Relaxed structures from a DFT study of InP (F-43m) with Si on 1.56% of the P sites (3.1×10²⁰ cm⁻³); periodic array of neutral dopants, at the undoped r2SCAN+rVV10 lattice

They can include metastable forms, forms that only their symmetry keeps from distorting, and reference structures, such as a clean host or a free molecule. Many lattices were held, and may come from another functional.

A doped cell (64 In, 63 P and 1 Si atoms), relaxed in r2SCAN on the undoped crystal's lattice:
128
Lattice="0 11.7714 11.7714 11.7714 0 11.7714 11.7714 11.7714 0" pbc="T T T"
In 5.885 5.885 -0.001
In 8.829 8.829 -0.001
P 1.471 1.471 1.468
P 4.413 4.413 1.47
P 7.357 7.357 1.471
P 10.302 10.302 1.47
In 2.942 0.001 2.941
In 0.001 2.942 2.941
In 5.885 2.944 2.943
In 2.944 5.885 2.943
In 8.829 5.885 2.944
In 5.885 8.829 2.944
In 11.77 8.829 2.943
In 8.829 11.77 2.943
P 4.414 1.471 4.414
P 1.471 4.414 4.414
P 7.358 4.413 4.416
P 4.413 7.358 4.416
P 10.302 7.356 4.416
P 7.356 10.302 4.416
P 13.244 10.3 4.414
P 10.3 13.244 4.414
In 5.888 0.001 5.887
In 2.943 2.943 5.885
In 0.001 5.888 5.887
In 5.885 5.885 5.884
In 8.829 8.829 5.884
In 14.713 8.827 5.887
In 11.771 11.771 5.885
In 8.827 14.713 5.887
P 7.36 1.471 7.357
P 4.414 4.414 7.358
P 10.289 4.425 7.366
P 1.471 7.36 7.357
P 7.357 7.357 7.354
P 13.243 7.354 7.357
P 4.425 10.289 7.366
P 10.3 10.3 7.358
P 16.186 10.3 7.356
P 7.354 13.243 7.357
P 13.243 13.243 7.357
P 10.3 16.186 7.356
In 5.888 2.942 8.827
In 2.942 5.888 8.827
In 8.823 5.891 8.829
In 5.891 8.823 8.829
In 11.773 8.827 8.827
In 17.657 8.829 8.83
In 8.827 11.773 8.827
In 14.715 11.771 8.829
In 11.771 14.715 8.829
In 8.829 17.657 8.83
P 10.289 1.48 10.311
P 7.356 4.415 10.301
P 13.234 4.425 10.311
P 4.415 7.356 10.301
P 10.299 7.358 10.301
P 16.184 7.356 10.298
P 1.48 10.289 10.311
P 7.358 10.299 10.301
P 13.242 10.3 10.3
P 19.13 10.302 10.298
P 4.425 13.234 10.311
P 10.3 13.242 10.3
P 16.186 13.244 10.3
P 7.356 16.184 10.298
P 13.244 16.186 10.3
P 10.302 19.13 10.298
In 5.885 5.885 11.771
In 11.771 5.891 11.777
In 8.829 8.829 11.771
In 14.716 8.829 11.771
In 5.891 11.771 11.777
In 11.773 11.773 11.773
In 17.657 11.77 11.771
In 8.829 14.716 11.771
In 14.713 14.713 11.773
In 20.594 14.714 11.777
In 11.77 17.657 11.771
In 14.714 20.594 11.777
P 10.299 4.415 13.244
P 7.357 7.357 13.243
P 13.246 7.357 13.243
P 4.415 10.299 13.244
P 10.299 10.299 13.242
P 16.184 10.302 13.244
P 7.357 13.246 13.243
P 13.243 13.243 13.246
P 19.129 13.24 13.243
P 10.302 16.184 13.244
P 16.187 16.187 13.242
P 13.24 19.129 13.243
In 8.829 5.885 14.715
In 5.885 8.829 14.715
In 11.771 8.823 14.709
In 8.823 11.771 14.709
In 14.714 11.772 14.725
In 11.772 14.714 14.725
In 17.663 14.714 14.709
In 14.714 17.663 14.709
P 10.299 7.356 16.185
P 7.356 10.299 16.185
P 13.234 10.289 16.175
P 10.289 13.234 16.175
P 16.197 13.252 16.175
P 13.252 16.197 16.175
P 19.13 16.187 16.185
P 16.187 19.13 16.185
In 14.714 8.839 17.658
In 11.777 11.777 17.663
In 17.647 11.772 17.658
In 8.839 14.714 17.658
In 14.708 14.708 17.663
In 11.772 17.647 17.658
In 17.663 17.663 17.657
In 20.594 20.594 17.657
P 10.289 10.289 19.12
Si 13.243 13.243 19.129
P 16.197 16.197 19.12
P 19.129 19.129 19.132
In 11.772 8.839 20.599
In 8.839 11.772 20.599
In 14.708 11.777 20.594
In 11.777 14.708 20.594
In 17.647 14.714 20.599
In 14.714 17.647 20.599
In 11.772 11.772 23.532
In 14.714 14.714 23.532
